Computed properties of Zr8Nb (I4/mmm)

Zr8Nb was modelled from Ta8Mo (I4/mmm) by replacing Ta by Zr, then replacing Mo by Nb.

Method
r2SCAN: meta-GGA DFT (our DFT code), gave the structure
HSE06: hybrid DFT (our DFT code), relaxed for itself
PBEsol: plane-wave DFT (our DFT code), relaxed for itself

Computing times, on virtual CPUs of a shared AMD EPYC server
Method | k-points | One run
r2SCAN (our DFT code) | 10×10×10 | 1.8 min on 1 CPU
r2SCAN (GPAW) | 10×10×10 | not given
PBEsol (our DFT code) | 10×10×10 | 70 s on 1 CPU
r2SCAN (our DFT code, second run) | 10×10×10 | 1.8 min on 1 CPU
HISS (our DFT code) | 10×10×10 | 86 s on 16 CPUs
HSE06 (our DFT code) | 10×10×10 | 64 s on 16 CPUs
One run is the wall time to compute the 9-atom cell from scratch, at fixed geometry with those k-points, plus any analysis of its bands, orbitals and charges, which differs between methods.

A machine-learned potential finds that this structure, once disturbed, distorts and gains at least 15 meV per atom. HSE06 tends to make a metal's bands too wide and its moments too large, so a GGA is often nearer to measurement. The density of states is a broadened average over interpolated bands, and can be 20% or more from the value at the Fermi level itself.

Structure
The crystal is tetragonal (I4/mmm). Its primitive cell in POSCAR format:
Zr8Nb
1.0
0 0 -3.2149
5.6043 -5.6043 -1.6074
-5.6043 -5.6043 1.6074
Nb Zr
1 8
Direct
0 0 0
0.6589 0 0.3178
0.3411 0 0.6822
0.3411 0.3178 0
0.6589 0.6822 0
0.6672 0.3328 0.6672
0.3328 0.6672 0.3328
0 0.6672 0.6672
0 0.3328 0.3328

Properties
Property | Method and value
Formation energy (eV/atom) | r2SCAN gives 0.108, HSE06 gives 0.170, PBEsol gives 0.063
Volume per atom (Å³) | r2SCAN gives 22.44, HSE06 gives 22.45, PBEsol gives 21.38
Bulk modulus (GPa) | PBEsol gives 98
Density of states at E_F (states/eV per atom) | r2SCAN gives 1.58, HSE06 gives 1.27, PBEsol gives 1.42
Shear modulus (GPa) | PBEsol gives 26
Debye temperature from elasticity (K) | PBEsol gives 233

It has no band gap in r2SCAN, and the states at the Fermi level are mainly Zr d. It has none in HISS or HSE06 either.

Stability
At 0 K, PBEsol finds no imaginary vibration at the zone centre, though the machine-learned potential MACE-MPA-0 finds it unstable, with imaginary vibration at the zone centre (down to 51i cm⁻¹). In r2SCAN it is unstable against its elements.